Relaxed structures: PbSi5Ge6

In PbSi5Ge6, one Ge atom in 18 (site 2 of 6) was replaced by As, Sb or Bi. All runs used one cell of 36 atoms, in which the atoms and the lattice relaxed.

PbSi5Ge6 (P3m1), relaxed in PBE (GPAW):
{"group": "P3m1", "cell": {"a": 4.019, "c": 20.244}, "sites": [["Ge", "1b", "1/3", "2/3", 0.1629], ["Ge", "1b", "1/3", "2/3", 0.4819], ["Ge", "1b", "1/3", "2/3", 0.8422], ["Ge", "1c", "2/3", "1/3", 0.0023], ["Ge", "1c", "2/3", "1/3", 0.3232], ["Ge", "1c", "2/3", "1/3", 0.6827], ["Pb", "1c", "2/3", "1/3", 0.5458], ["Si", "1b", "1/3", "2/3", 0.0417], ["Si", "1b", "1/3", "2/3", 0.3625], ["Si", "1b", "1/3", "2/3", 0.7212], ["Si", "1c", "2/3", "1/3", 0.2023], ["Si", "1c", "2/3", "1/3", 0.8813]]}

As substituting for Ge (site 2 of 6) in PbSi5Ge6 (P3m1), 1 in 18, relaxed in PBE (GPAW):
{"group": "P31m", "cell": {"a": 6.976, "c": 20.196}, "sites": [["As", "1a", 0, 0, 0.9971], ["Ge", "1a", 0, 0, 0.3175], ["Ge", "1a", 0, 0, 0.6766], ["Ge", "2b", "1/3", "2/3", 0.3165], ["Ge", "2b", "1/3", "2/3", 0.677], ["Ge", "2b", "1/3", "2/3", 0.999], ["Ge", "3c", 0, 0.3329, 0.8368], ["Ge", "3c", 0, 0.3342, 0.1573], ["Ge", "3c", 0, 0.3342, 0.5179], ["Pb", "1a", 0, 0, 0.4549], ["Pb", "2b", "1/3", "2/3", 0.454], ["Si", "1a", 0, 0, 0.1195], ["Si", "1a", 0, 0, 0.7978], ["Si", "2b", "1/3", "2/3", 0.1193], ["Si", "2b", "1/3", "2/3", 0.7983], ["Si", "3c", 0, 0.3323, 0.2786], ["Si", "3c", 0, 0.3336, 0.6377], ["Si", "3c", 0, 0.3387, 0.9578]]}

Sb substituting for Ge (site 2 of 6) in PbSi5Ge6 (P3m1), 1 in 18, relaxed in PBE (GPAW):
{"group": "P31m", "cell": {"a": 7.009, "c": 20.269}, "sites": [["Ge", "1a", 0, 0, 0.3171], ["Ge", "1a", 0, 0, 0.6767], ["Ge", "2b", "1/3", "2/3", 0.3189], ["Ge", "2b", "1/3", "2/3", 0.6749], ["Ge", "2b", "1/3", "2/3", 0.9993], ["Ge", "3c", 0, 0.3316, 0.5174], ["Ge", "3c", 0, 0.3359, 0.8344], ["Ge", "3c", 0, 0.3373, 0.1596], ["Pb", "1a", 0, 0, 0.4541], ["Pb", "2b", "1/3", "2/3", 0.4557], ["Sb", "1a", 0, 0, 0.9973], ["Si", "1a", 0, 0, 0.1267], ["Si", "1a", 0, 0, 0.7981], ["Si", "2b", "1/3", "2/3", 0.12], ["Si", "2b", "1/3", "2/3", 0.7956], ["Si", "3c", 0, 0.3324, 0.6368], ["Si", "3c", 0, 0.3348, 0.2806], ["Si", "3c", 0, 0.3551, 0.955]]}

Bi substituting for Ge (site 2 of 6) in PbSi5Ge6 (P3m1), 1 in 18, relaxed in PBE (GPAW):
{"group": "P31m", "cell": {"a": 7.025, "c": 20.309}, "sites": [["Bi", "1a", 0, 0, 0.9962], ["Ge", "1a", 0, 0, 0.3165], ["Ge", "1a", 0, 0, 0.6773], ["Ge", "2b", "1/3", "2/3", 0.3201], ["Ge", "2b", "1/3", "2/3", 0.6739], ["Ge", "2b", "1/3", "2/3", 0.9993], ["Ge", "3c", 0, 0.3299, 0.5172], ["Ge", "3c", 0, 0.3379, 0.1607], ["Ge", "3c", 0, 0.3388, 0.8337], ["Pb", "1a", 0, 0, 0.4532], ["Pb", "2b", "1/3", "2/3", 0.4566], ["Si", "1a", 0, 0, 0.1298], ["Si", "1a", 0, 0, 0.7989], ["Si", "2b", "1/3", "2/3", 0.1202], ["Si", "2b", "1/3", "2/3", 0.7942], ["Si", "3c", 0, 0.3316, 0.6365], ["Si", "3c", 0, 0.3363, 0.2814], ["Si", "3c", 0, 0.3673, 0.9536]]}
